Tetragonal TiCo2Nb from first principles

This crystal was modelled from TiCo2Al (P4/mmm; itself made from TiCo3 by substitution) by replacing Al by Nb.

The geometry is from PBEsol (VASP, 450 eV cutoff) under symmetry constraints. Single-point runs followed with PBE (GPAW).

Computing times, on virtual CPUs of a shared server
Method | k-points | One run
PBEsol (VASP) | 10×10×13 | not given
PBE (GPAW) | 10×10×13 | 4 min on 2 CPUs
One run is the wall time to compute the 4-atom cell from scratch, at fixed geometry with those k-points, plus any analysis of its bands, orbitals and charges, which differs between methods.

The density of states is a broadened average over interpolated bands, and can be 20% or more from the value at the Fermi level itself. The Fermi velocity is from interpolated bands, which at times puts it 10 to 20% too low. Bulk TiCo2Nb was computed with parallel spins. At its relaxed geometry under PBEsol, the lower of two antiparallel starts ends about 20 meV per magnetic atom lower, so the moment, gap and stability given are not the ground state's.

The crystal is tetragonal (P4/mmm). Its primitive cell in POSCAR format:
TiCo2Nb
1.0
0 4.2346 0
0 0 4.2346
2.9829 0 0
Nb Ti Co
1 1 2
Direct
0.5 0.5 0
0 0 0
0.5 0 0.5
0 0.5 0.5

Property | Method and value
Formation energy (eV/atom) | PBEsol gives −0.204
Spin moment per atom (μB) | PBEsol gives 0.57, PBE gives 0.65
Volume per atom (Å³) | PBEsol gives 13.37
Density of states at E_F (states/eV per atom) | PBEsol gives 1.28, PBE gives 1.04
Mean Fermi velocity (10⁵ m/s) | PBEsol gives 2.7, PBE gives 2.8

It has no band gap in PBEsol, and the states at the Fermi level are mainly Co d and Ti d. The machine-learned potential MACE-MPA-0 has no result, as it relaxes the crystal to another structure.